Computed properties of Co3Ru3Ni2 (Pmm2)

This crystal was modelled from Co3Pd3Ni2 (Pmm2; itself made from Pd by substitution) by replacing Pd by Ru.

Method
PBEsol: plane-wave DFT (VASP), gave the structure
PET-OMat-S: machine-learned potential, relaxed for itself
LAK: meta-GGA DFT (VASP), at the PBEsol geometry

Computing times, on virtual CPUs of a shared Intel Xeon server
Method | k-points | One run
PBEsol (VASP) | 15×11×4 | 5 min on 12 CPUs
LAK (VASP) | 15×11×4 | 24 min on 8 CPUs
PET-OMat-S | n/a | under 1 s on 1 CPU
One run is the wall time to compute the 8-atom cell from scratch, at fixed geometry with those k-points, plus any analysis of its bands, orbitals and charges, which differs between methods.

The density of states is a broadened average over interpolated bands, and can be 20% or more from the value at the Fermi level itself. The spins were started parallel, and another order may lie lower.

Structure
The crystal is orthorhombic, Pmm2 (No. 25), with a = 2.549 Å, b = 3.548 Å, c = 10.055 Å. Its sites are Co 1d (1/2, 1/2, 0.6274), 1a (0, 0, 0.5007), 1a (0, 0, 0.2496); Ni 1a (0, 0, 0.9978), 1d (1/2, 1/2, 0.8741); Ru 1a (0, 0, 0.7450), 1d (1/2, 1/2, 0.3798), 1d (1/2, 1/2, 0.1257).

Stability
At 0 K, PET-OMat-S finds no imaginary vibration in a supercell of 64 atoms. In PBEsol it is unstable against its elements.

Properties
Property | PBEsol | PET-OMat-S | LAK
Formation energy (eV/atom) | 0.114 | 0.130 | n/a
Spin moment per atom (μB) | 0.11 | n/a | 1.39
Volume per atom (Å³) | 11.37 | 11.77 | n/a
Bulk modulus (GPa) | n/a | 206 | n/a
Density of states at E_F (states/eV per atom) | 1.34 | n/a | 0.92

It has no band gap in PBEsol, and the states at the Fermi level are mainly Co d, Ru d and Ni d.